Relaxed structures: Ge2SSe

In a sheet of Ge2SSe, every Ge atom was replaced by Cd, Sn or Pb. Each began in the structure of Ge2SSe, and the atoms and the in-plane lattice relaxed within its symmetry.

A sheet of Ge2SSe, relaxed in PBE (CP2K):
4
Lattice="4.363 0 0 0 3.8526 0 0 0 15.7189" pbc="T T F"
Ge 0.543 2.889 6.6
S 2.18 0.963 6.733
Ge 2.589 0.963 9.113
Se 0.012 2.889 9.112

A sheet of Cd2SSe, unstable to distortion according to a learned potential, relaxed in PBE (CP2K):
4
Lattice="3.8797 0 0 0 3.8802 0 0 0 15.6953" pbc="T T F"
S 2.154 0.97 6.287
Cd 0.214 2.91 6.623
Cd 2.154 0.97 8.933
Se 0.214 2.91 9.436

A sheet of Sn2SSe, held on the lattice of Ge2SSe, relaxed in PBE (CP2K):
4
Lattice="4.3623 0 0 0 3.8529 0 0 0 15.7189" pbc="T T F"
Sn 0.467 2.89 6.276
S 2.299 0.963 6.822
Se 0.107 2.89 8.995
Sn 2.45 0.963 9.465
